Relaxed structures: CaSi2

In CaSi2, one Ca atom in 8 was replaced by Sr, Cd or La. All runs used one cell of 24 atoms, in which the atoms and the lattice relaxed.

Sr substituting for Ca in CaSi2 (R-3m), 1 in 8, relaxed in PBE:
{"group": "R3m", "cell": {"a": 7.781, "c": 30.56}, "sites": [["Ca", "3a", 0, 0, 0.5794], ["Ca", "9b", 0.1669, 0.3338, 0.7529], ["Ca", "9b", 0.1677, 0.3353, 0.9134], ["Si", "3a", 0, 0, 0.1527], ["Si", "3a", 0, 0, 0.3171], ["Si", "3a", 0, 0, 0.6823], ["Si", "3a", 0, 0, 0.8502], ["Si", "9b", 0.0006, 0.5003, 0.8465], ["Si", "9b", 0.0013, 0.5007, 0.3167], ["Si", "9b", 0.0025, 0.5013, 0.6814], ["Si", "9b", 0.1699, 0.3398, 0.4881], ["Sr", "3a", 0, 0, 0.4216]]}

Cd substituting for Ca in CaSi2 (R-3m), 1 in 8, relaxed in r2SCAN:
{"group": "R3m", "cell": {"a": 7.678, "c": 30.565}, "sites": [["Ca", "3a", 0, 0, 0.4187], ["Ca", "9b", 0.1672, 0.3343, 0.9128], ["Ca", "9b", 0.1679, 0.3358, 0.7526], ["Cd", "3a", 0, 0, 0.5872], ["Si", "3a", 0, 0, 0.1577], ["Si", "3a", 0, 0, 0.3171], ["Si", "3a", 0, 0, 0.6842], ["Si", "3a", 0, 0, 0.8457], ["Si", "9b", 0.0007, 0.5003, 0.6812], ["Si", "9b", 0.003, 0.5015, 0.3175], ["Si", "9b", 0.1668, 0.3337, 0.4846], ["Si", "9b", 0.1732, 0.3463, 0.1811]]}

Cd substituting for Ca in CaSi2 (R-3m), 1 in 8, relaxed in PBE:
{"group": "R3m", "cell": {"a": 7.699, "c": 30.609}, "sites": [["Ca", "3a", 0, 0, 0.4186], ["Ca", "9b", 0.1672, 0.3343, 0.9128], ["Ca", "9b", 0.1681, 0.3362, 0.7526], ["Cd", "3a", 0, 0, 0.587], ["Si", "3a", 0, 0, 0.1577], ["Si", "3a", 0, 0, 0.3169], ["Si", "3a", 0, 0, 0.6846], ["Si", "3a", 0, 0, 0.8458], ["Si", "9b", 0.0007, 0.5003, 0.6814], ["Si", "9b", 0.003, 0.5015, 0.3174], ["Si", "9b", 0.1669, 0.3338, 0.4845], ["Si", "9b", 0.1733, 0.3467, 0.1812]]}

La substituting for Ca in CaSi2 (R-3m), 1 in 8, relaxed in r2SCAN:
{"group": "R3m", "cell": {"a": 7.779, "c": 30.142}, "sites": [["Ca", "3a", 0, 0, 0.4211], ["Ca", "9b", 0.0008, 0.5004, 0.4207], ["Ca", "9b", 0.1668, 0.3336, 0.9132], ["La", "3a", 0, 0, 0.577], ["Si", "3a", 0, 0, 0.1514], ["Si", "3a", 0, 0, 0.3175], ["Si", "3a", 0, 0, 0.6822], ["Si", "3a", 0, 0, 0.8476], ["Si", "9b", 0.006, 0.503, 0.8448], ["Si", "9b", 0.1669, 0.3338, 0.4881], ["Si", "9b", 0.1671, 0.3343, 0.0163], ["Si", "9b", 0.1675, 0.335, 0.6513]]}

La substituting for Ca in CaSi2 (R-3m), 1 in 8, relaxed in PBE:
{"group": "R3m", "cell": {"a": 7.798, "c": 30.136}, "sites": [["Ca", "3a", 0, 0, 0.9213], ["Ca", "9b", 0.0012, 0.5006, 0.9206], ["Ca", "9b", 0.1668, 0.3336, 0.4132], ["La", "3a", 0, 0, 0.0768], ["Si", "3a", 0, 0, 0.1822], ["Si", "3a", 0, 0, 0.3478], ["Si", "3a", 0, 0, 0.651], ["Si", "3a", 0, 0, 0.8173], ["Si", "9b", 0.0064, 0.5032, 0.3451], ["Si", "9b", 0.1668, 0.3336, 0.9881], ["Si", "9b", 0.1671, 0.3342, 0.5166], ["Si", "9b", 0.1675, 0.3351, 0.151]]}
